Relaxed structures: CuInGa3

Films of CuInGa3 were cut with (010) or (100) faces. Each has the bulk's composition, and bare surfaces. Indices refer to the conventional cell of the ordered crystal (P21/m). The in-plane lattice was held at the bulk's, and all atoms relaxed.

The (010) surface of CuInGa3 (P21/m), 7.8 Å film, relaxed in r2SCAN:
20
Lattice="7.6238 -0.0183 0 -2.255 5.9017 0 0 0 18.8522" pbc="T T F"
Ga 3.355 0.653 6.225
Ga 0.532 0.644 6.544
Ga 3.562 3.317 6.467
In -0.039 3.803 6.459
Cu 3.528 5.729 6.752
In 5.535 1.983 8.322
Ga 1.903 2.323 8.421
Ga 1.938 4.955 8.475
Ga 5.069 4.744 8.593
Cu -0.352 5.808 8.625
Cu 5.72 0.075 10.228
Ga 0.3 1.139 10.259
Ga 3.431 0.928 10.377
Ga 3.466 3.56 10.431
In -0.166 3.9 10.53
Cu 1.841 0.155 12.1
Ga 4.836 5.239 12.308
In 5.408 2.081 12.393
Ga 1.807 2.566 12.385
Ga 2.013 5.23 12.627

The (010) surface of CuInGa3 (P21/m), 7.8 Å film, relaxed in PBEsol:
20
Lattice="7.5436 0.0253 0 -2.1974 5.9414 0 0 0 18.8522" pbc="T T F"
Ga 3.319 0.687 6.249
Ga 0.51 0.703 6.537
Ga 3.571 3.408 6.453
In -0.124 3.826 6.587
Cu 3.515 5.841 6.755
In 5.465 2.038 8.377
Ga 1.914 2.359 8.398
Ga 1.967 5.007 8.467
Ga 5.03 4.847 8.593
Cu -0.31 5.88 8.608
Cu 5.656 0.087 10.245
Ga 0.316 1.12 10.259
Ga 3.379 0.96 10.385
Ga 3.433 3.607 10.454
In -0.118 3.929 10.475
Cu 1.831 0.126 12.097
In 5.47 2.14 12.265
Ga 4.836 5.264 12.315
Ga 1.775 2.559 12.399
Ga 2.027 5.28 12.603

The (100) surface of CuInGa3 (P21/m), 11.9 Å film, relaxed in r2SCAN:
20
Lattice="3.9585 0 0 0 7.6239 0 0 0 23.9502" pbc="T T F"
Ga 0.99 3.547 6.493
In 0.99 0.509 6.917
Ga 2.969 5.023 7.792
Ga 2.969 2.25 8.366
Cu 2.969 7.357 8.935
Cu 0.99 3.545 9.127
Ga 0.99 5.905 9.723
Ga 0.99 1.103 10.027
In 2.969 3.48 11.116
Ga 2.969 6.898 11.404
Ga 0.99 1.627 12.546
In 0.99 5.045 12.835
Ga 2.969 7.421 13.923
Ga 2.969 2.619 14.227
Cu 2.969 4.98 14.823
Cu 0.99 1.168 15.015
Ga 0.99 6.275 15.584
Ga 0.99 3.502 16.158
In 2.969 0.391 17.033
Ga 2.969 4.978 17.458

The (100) surface of CuInGa3 (P21/m), 11.9 Å film, relaxed in PBEsol:
20
Lattice="3.9159 0 0 0 7.5436 0 0 0 23.9502" pbc="T T F"
Ga 0.979 3.366 6.364
In 0.979 0.062 6.91
Ga 2.937 4.951 7.804
Ga 2.937 2.142 8.12
Cu 0.979 3.507 9.003
Cu 2.937 7.253 9.013
Ga 0.979 1.131 9.905
Ga 0.979 5.792 9.87
In 2.937 3.465 10.996
Ga 2.937 6.937 11.48
Ga 0.979 1.498 12.471
In 0.979 4.97 12.954
Ga 2.937 7.304 14.045
Ga 2.937 2.643 14.081
Cu 0.979 1.182 14.938
Cu 2.937 4.928 14.947
Ga 0.979 6.293 15.83
Ga 0.979 3.484 16.147
In 2.937 0.83 17.04
Ga 2.937 5.069 17.586
